Trigonal MoSn3S7Te from first principles

MoSn3S7Te was derived from TiSn3S7Te (R3m; itself made from SnS2 by substitution) by replacing Ti by Mo.

How was it computed?
PBE: plane-wave DFT (VASP), gave the structure
SevenNet-0: machine-learned potential, relaxed for itself

Computing times, on virtual CPUs of a shared server
Method | k-points | One run
PBE (VASP) | 5×5×5 | 1.9 min on 4 CPUs
r2SCAN (VASP) | 5×5×5 | 3.1 min on 6 CPUs
SevenNet-0 | n/a | under 1 s on 1 CPU
One run is the wall time to compute the 12-atom cell from scratch, at fixed geometry with those k-points, plus any analysis of its bands, orbitals and charges, which differs between methods.

The density of states is a broadened average over interpolated bands, and can be 20% or more from the value at the Fermi level itself. The formation energy's elemental references include the S8 molecule.

Where are the atoms?
data_MoSn3S7Te
_symmetry_space_group_name_H-M 'R3m'
_symmetry_Int_Tables_number 160
_cell_length_a 7.697
_cell_length_b 7.697
_cell_length_c 17.698
_cell_angle_alpha 90
_cell_angle_beta 90
_cell_angle_gamma 120
loop_
_atom_site_label
_atom_site_fract_x
_atom_site_fract_y
_atom_site_fract_z
S1 0.1846 0.3692 0.2157
S2 0.3655 0.1827 0.0381
S3 0 0 0.8782
Mo1 0 0 0.6281
Sn1 0.504 0.008 0.1273
Te1 0 0 0.3506

What does the calculation predict?
Property | PBE | SevenNet-0
Formation energy (eV/atom) | −0.327 | −0.423
Volume per atom (Å³) | 25.22 | 24.90
Bulk modulus (GPa) | n/a | 29
Density of states within 0.4 eV of E_F (states/eV per atom) | 0.51 | n/a

It has no band gap in PBE, and the states at the Fermi level are mainly Mo d and S p.

What is known of its stability?
At 0 K, SevenNet-0 finds no imaginary vibration at the zone centre.